Relaxed structures: SnGe2Si3N8

A uniaxial stress strained SnGe2Si3N8 along [100]. Positive strain is tensile. Indices refer to the conventional cell of the ordered crystal (Pm). The atoms and the rest of the lattice relaxed, so that the only stress is the imposed one.

SnGe2Si3N8 (Pm), -1% uniaxial strain along [100], relaxed in PBEsol (VASP):
{"group": "Pm", "cell": {"a": 7.85, "b": 3.047, "c": 7.995, "beta": 118.9}, "sites": [["Ge", "1a", 0.1778, 0, 0.4049], ["Ge", "1b", 0.7617, 0.5, 0.1646], ["N", "1a", 0.3479, 0, 0.6624], ["N", "1a", 0.3559, 0, 0.3183], ["N", "1a", 0.6906, 0, 0.0126], ["N", "1a", 0.9402, 0, 0.6424], ["N", "1b", 0.029, 0.5, 0.3234], ["N", "1b", 0.3003, 0.5, 0.0086], ["N", "1b", 0.6647, 0.5, 0.3341], ["N", "1b", 0.6739, 0.5, 0.7007], ["Si", "1a", 0.5993, 0, 0.7618], ["Si", "1b", 0.4173, 0.5, 0.2509], ["Si", "1b", 0.8122, 0.5, 0.5808], ["Sn", "1a", 0.2292, 0, 0.8345]]}

SnGe2Si3N8 (Pm), -2% uniaxial strain along [100], relaxed in PBEsol (VASP):
{"group": "Pm", "cell": {"a": 7.771, "b": 3.05, "c": 8.0, "beta": 118.51}, "sites": [["Ge", "1a", 0.1777, 0, 0.4083], ["Ge", "1b", 0.7624, 0.5, 0.1632], ["N", "1a", 0.3484, 0, 0.6643], ["N", "1a", 0.3565, 0, 0.3202], ["N", "1a", 0.6919, 0, 0.0119], ["N", "1a", 0.9407, 0, 0.638], ["N", "1b", 0.0296, 0.5, 0.3244], ["N", "1b", 0.2954, 0.5, 0.0096], ["N", "1b", 0.6642, 0.5, 0.3321], ["N", "1b", 0.6757, 0.5, 0.7007], ["Si", "1a", 0.601, 0, 0.762], ["Si", "1b", 0.4156, 0.5, 0.2511], ["Si", "1b", 0.8123, 0.5, 0.5774], ["Sn", "1a", 0.2285, 0, 0.8367]]}

SnGe2Si3N8 (Pm), -3% uniaxial strain along [100], relaxed in PBEsol (VASP):
{"group": "Pm", "cell": {"a": 7.691, "b": 3.054, "c": 8.003, "beta": 118.12}, "sites": [["Ge", "1a", 0.1777, 0, 0.4117], ["Ge", "1b", 0.7632, 0.5, 0.1618], ["N", "1a", 0.3489, 0, 0.6663], ["N", "1a", 0.357, 0, 0.3221], ["N", "1a", 0.6934, 0, 0.0112], ["N", "1a", 0.9411, 0, 0.6337], ["N", "1b", 0.0303, 0.5, 0.3254], ["N", "1b", 0.2903, 0.5, 0.0105], ["N", "1b", 0.6635, 0.5, 0.3301], ["N", "1b", 0.6777, 0.5, 0.7007], ["Si", "1a", 0.6029, 0, 0.7623], ["Si", "1b", 0.4138, 0.5, 0.2513], ["Si", "1b", 0.8124, 0.5, 0.574], ["Sn", "1a", 0.2275, 0, 0.8388]]}

SnGe2Si3N8 (Pm), -3% uniaxial strain along [100], other dimensions held, relaxed in PBEsol (VASP):
{"group": "Pm", "cell": {"a": 7.691, "b": 3.044, "c": 7.933, "beta": 118.56}, "sites": [["Ge", "1a", 0.1761, 0, 0.4091], ["Ge", "1b", 0.7612, 0.5, 0.1605], ["N", "1a", 0.3487, 0, 0.6654], ["N", "1a", 0.3605, 0, 0.3264], ["N", "1a", 0.6897, 0, 0.0099], ["N", "1a", 0.9431, 0, 0.6344], ["N", "1b", 0.0292, 0.5, 0.3213], ["N", "1b", 0.2854, 0.5, 0.0117], ["N", "1b", 0.6639, 0.5, 0.3301], ["N", "1b", 0.6789, 0.5, 0.7008], ["Si", "1a", 0.6024, 0, 0.76], ["Si", "1b", 0.4154, 0.5, 0.2542], ["Si", "1b", 0.8149, 0.5, 0.5758], ["Sn", "1a", 0.2306, 0, 0.8402]]}
